Monoclinic SnGeC8 from first principles

SnGeC8 was modelled from SnGeSi8 (Cm; itself made from Si by substitution) by replacing Si by C.

How was it computed?
VASP relaxed the cell in r2SCAN, with PBE PAW potentials (C, Ge_d, Sn_d), a 520 eV cutoff, Gaussian smearing of 0.1 eV. That geometry also served for the hybrid HSE06 (VASP). A copy was also relaxed with PBEsol (VASP).

Computing times, on virtual CPUs of a shared AMD EPYC server
Method | k-points | One run
r2SCAN (VASP) | 8×6×8 | not given
r2SCAN (GPAW) | 8×6×8 | 13 min on 4 CPUs
PBEsol (VASP) | 8×6×8 | not given
rMS-RPBEl (VASP) | 8×6×8 | not given
HSE06 (VASP) | 5×3×5 | not given
One run is the wall time to compute the 10-atom cell from scratch, at fixed geometry with those k-points, plus any analysis of its bands, orbitals and charges, which differs between methods.

The formation energy's elemental references include diamond-cubic C. The density of states is a broadened average over interpolated bands, and can be 20% or more from the value at the Fermi level itself.

Where are the atoms?
{"space_group": "Cm (No. 8)", "abc_angstrom": [14.89, 2.846, 4.184], "angles": [90, 105.57, 90], "sites": [["C", "2a", 0.7183, 0, 0.499], ["C", "2a", 0.811, 0, 0.3998], ["C", "2a", 0.0913, 0, 0.7183], ["C", "2a", 0.1928, 0, 0.674], ["C", "2a", 0.4812, 0, 0.2494], ["C", "2a", 0.9072, 0, 0.6729], ["C", "2a", 0.9896, 0, 0.4751], ["C", "2a", 0.4076, 0, 0.8995], ["Ge", "2a", 0.3006, 0, 0.0827], ["Sn", "2a", 0.6004, 0, 0.0794]]}

What does the calculation predict?
Band gap (eV): r2SCAN gives 0.19, HSE06 gives 0.82, PBEsol gives 0.00
Formation energy (eV/atom): r2SCAN gives 0.945, PBEsol gives 0.910
Volume per atom (Å³): r2SCAN gives 8.54, PBEsol gives 8.40
Density of states within 0.4 eV of E_F (states/eV per atom): PBEsol gives 0.08

The tight-binding model GFN1-xTB has no result, as it relaxes the crystal to another structure.

What is known of its stability?
At 0 K, the machine-learned potential PET-MAD-S 1.6 finds no imaginary vibration in a supercell of 80 atoms. In r2SCAN it is unstable against its elements.